Relaxed structures: TiTaNbAl5

In TiTaNbAl5, every Nb atom was replaced by Zr or W. Each began in the structure of TiTaNbAl5, and the atoms and the lattice relaxed within its symmetry.

TiTaNbAl5 (P4/mmm), relaxed in r2SCAN (VASP):
{"group": "P4/mmm", "cell": {"a": 3.946, "c": 8.272}, "sites": [["Al", "1a", 0, 0, 0], ["Al", "4i", 0, 0.5, 0.2481], ["Nb", "1d", 0.5, 0.5, 0.5], ["Ta", "1b", 0, 0, 0.5], ["Ti", "1c", 0.5, 0.5, 0]]}

TiTaNbAl5 (P4/mmm), relaxed in PBEsol (Quantum ESPRESSO):
{"group": "P4/mmm", "cell": {"a": 3.931, "c": 8.245}, "sites": [["Al", "1a", 0, 0, 0], ["Al", "4i", 0, 0.5, 0.2488], ["Nb", "1d", 0.5, 0.5, 0.5], ["Ta", "1b", 0, 0, 0.5], ["Ti", "1c", 0.5, 0.5, 0]]}

TiTaZrAl5 (P4/mmm), relaxed in PBEsol (Quantum ESPRESSO):
{"group": "P4/mmm", "cell": {"a": 3.974, "c": 8.365}, "sites": [["Al", "1a", 0, 0, 0], ["Al", "4i", 0, 0.5, 0.2457], ["Ta", "1b", 0, 0, 0.5], ["Ti", "1c", 0.5, 0.5, 0], ["Zr", "1d", 0.5, 0.5, 0.5]]}

TiTaWAl5 (P4/mmm), unstable to distortion according to a learned potential, relaxed in PBEsol (Quantum ESPRESSO):
{"group": "P4/mmm", "cell": {"a": 3.895, "c": 8.232}, "sites": [["Al", "1a", 0, 0, 0], ["Al", "4i", 0, 0.5, 0.251], ["Ta", "1b", 0, 0, 0.5], ["Ti", "1c", 0.5, 0.5, 0], ["W", "1d", 0.5, 0.5, 0.5]]}
